Relaxed structures: HfPtS4

In HfPtS4, a fraction x of the Pt atoms was replaced by Zr. Every composition used one cell of 12 atoms with 2 of these sites, and the atoms and the lattice relaxed.

HfPtS4 (C2/m), relaxed in PBE+D3(BJ) (our DFT code):
{"group": "C2/m", "cell": {"a": 12.613, "b": 3.577, "c": 5.905, "beta": 114.66}, "sites": [["Hf", "2d", 0, 0.5, 0.5], ["Pt", "2a", 0, 0, 0], ["S", "4i", 0.1228, 0.5, 0.9692], ["S", "4i", 0.1285, 0, 0.4426]]}

HfPtS4 (C2/m), relaxed in r2SCAN+D3(BJ) (our DFT code):
{"group": "C2/m", "cell": {"a": 12.856, "b": 3.582, "c": 5.962, "beta": 114.24}, "sites": [["Hf", "2d", 0, 0.5, 0.5], ["Pt", "2a", 0, 0, 0], ["S", "4i", 0.1182, 0.5, 0.9633], ["S", "4i", 0.1238, 0, 0.4356]]}

HfPtS4 (started in C2/m), relaxed in LDA (SIESTA):
{"group": "P-1", "cell": {"a": 3.536, "b": 5.821, "c": 6.454, "alpha": 66.43, "beta": 74.11, "gamma": 90.0}, "sites": [["Hf", "1e", 0.5, 0.5, 0], ["Pt", "1a", 0, 0, 0], ["S", "2i", 0.1304, 0.4456, 0.7391], ["S", "2i", 0.3748, 0.0296, 0.2505]]}

Hf2ZrPtS8 (P-1), relaxed in r2SCAN+D3(BJ) (our DFT code):
{"group": "P-1", "cell": {"a": 6.846, "b": 6.858, "c": 7.145, "alpha": 105.15, "beta": 105.15, "gamma": 116.89}, "sites": [["Hf", "1e", 0.5, 0.5, 0], ["Hf", "1h", 0.5, 0.5, 0.5], ["Pt", "1b", 0, 0, 0.5], ["S", "2i", 0.0371, 0.2847, 0.8174], ["S", "2i", 0.0385, 0.2835, 0.3433], ["S", "2i", 0.4406, 0.1973, 0.6595], ["S", "2i", 0.4598, 0.2112, 0.1671], ["Zr", "1a", 0, 0, 0]]}

Hf2ZrPtS8 (P-1), relaxed in LDA (SIESTA):
{"group": "P-1", "cell": {"a": 6.614, "b": 6.623, "c": 6.992, "alpha": 105.2, "beta": 105.54, "gamma": 115.83}, "sites": [["Hf", "1e", 0.5, 0.5, 0], ["Hf", "1h", 0.5, 0.5, 0.5], ["Pt", "1b", 0, 0, 0.5], ["S", "2i", 0.0301, 0.2937, 0.8184], ["S", "2i", 0.0323, 0.2923, 0.3419], ["S", "2i", 0.4501, 0.1923, 0.6611], ["S", "2i", 0.4665, 0.205, 0.1677], ["Zr", "1a", 0, 0, 0]]}

HfZrS4 (P-1), relaxed in PBE+D3(BJ) (our DFT code):
{"group": "P-1", "cell": {"a": 3.62, "b": 6.272, "c": 6.788, "alpha": 117.51, "beta": 105.45, "gamma": 90.02}, "sites": [["Hf", "1e", 0.5, 0.5, 0], ["S", "2i", 0.1268, 0.7913, 0.2536], ["S", "2i", 0.3729, 0.704, 0.7457], ["Zr", "1a", 0, 0, 0]]}
